Computed properties of In8P5Sb3 (Pm)

The starting structure is that of InP (F-43m), with 3/8 of the P replaced by Sb in one ordered arrangement.

We optimised the atoms and lattice with plane-wave PBE in VASP, keeping the symmetry. For comparison we relaxed it with the machine-learned potential PET-MAD-S 1.6.

Computing times, on virtual CPUs of a shared server
Method | k-points | One run
PBE (VASP) | 4×8×3 | 4 min on 16 CPUs
HSE06 (VASP) | 2×4×2 | 15 min on 16 CPUs
PET-MAD-S 1.6 | n/a | under 1 s on 1 CPU
One run is the wall time to compute the 16-atom cell from scratch, at fixed geometry with those k-points, plus any analysis of its bands, orbitals and charges, which differs between methods.

The formation energy's elemental references include orthorhombic P.

The crystal is monoclinic (Pm). Its primitive cell in POSCAR format:
In8P5Sb3
1.0
8.8031 0 0.0136
0 4.387 0
0.0192 0 12.4262
P In Sb
5 8 3
Direct
0.2575 0 0.3823
0.9999 0.5 0.6247
0.5008 0.5 0.6249
0.7409 0 0.8682
0.4983 0.5 0.1251
0.9817 0 0.9859
0.511 0 0.0064
0.7344 0.5 0.2446
0.2665 0.5 0.2615
0.4898 0 0.5114
0.0153 0 0.5069
0.2514 0.5 0.7336
0.7466 0.5 0.7471
0.7486 0 0.3815
0.2541 0 0.8705
0.0031 0.5 0.1253

Method | Formation energy (eV/atom) | Volume per atom (Å³) | Bulk modulus (GPa)
PBE | −0.141 | 29.99 | n/a
PET-MAD-S 1.6 | −0.269 | 28.95 | 55

It has no band gap in PBE.

At 0 K, PET-MAD-S 1.6 finds no imaginary vibration in a supercell of 32 atoms.